Relaxed structures: TiNbCN

Films of TiNbCN with (110) faces were cut to different thicknesses. Each has the bulk's composition, and bare surfaces. Indices refer to the conventional cell of the ordered crystal (P4/mmm). The in-plane lattice was held at the bulk's, and all atoms relaxed.

TiNbCN (P4/mmm), relaxed in PBEsol (Quantum ESPRESSO):
{"group": "P4/mmm", "cell": {"a": 3.074, "c": 4.326}, "sites": [["C", "1a", 0, 0, 0], ["N", "1d", 0.5, 0.5, 0.5], ["Nb", "1c", 0.5, 0.5, 0], ["Ti", "1b", 0, 0, 0.5]]}

The (110) surface of TiNbCN (P4/mmm), 4.3 Å film, relaxed in PBEsol (Quantum ESPRESSO):
8
Lattice="4.3261 0 0 0 4.3479 0 0 0 15.174" pbc="T T F"
C 0 2.174 6.442
N 2.163 0 6.545
Nb 0 0 6.596
Ti 2.163 2.174 6.614
Ti 2.163 0 8.56
Nb 0 2.174 8.578
N 2.163 2.174 8.628
C 0 0 8.732

The (110) surface of TiNbCN (P4/mmm), 6.5 Å film, relaxed in PBEsol (Quantum ESPRESSO):
12
Lattice="4.3261 0 0 0 4.3479 0 0 0 17.3479" pbc="T T F"
C 0 2.174 6.375
N 2.163 0 6.502
Nb 0 0 6.617
Ti 2.163 2.174 6.666
C 0 0 8.674
Ti 2.163 0 8.674
Nb 0 2.174 8.674
N 2.163 2.174 8.674
Nb 0 0 10.731
Ti 2.163 2.174 10.682
N 2.163 0 10.846
C 0 2.174 10.972

The (110) surface of TiNbCN (P4/mmm), 8.7 Å film, relaxed in PBEsol (Quantum ESPRESSO):
16
Lattice="4.3261 0 0 0 4.3479 0 0 0 19.5219" pbc="T T F"
C 0 2.174 6.392
Nb 0 0 6.607
N 2.163 0 6.553
Ti 2.163 2.174 6.677
C 0 0 8.614
Ti 2.163 0 8.747
Nb 0 2.174 8.722
N 2.163 2.174 8.656
Nb 0 0 10.8
Ti 2.163 2.174 10.775
N 2.163 0 10.866
C 0 2.174 10.908
Ti 2.163 0 12.845
Nb 0 2.174 12.915
N 2.163 2.174 12.969
C 0 0 13.13
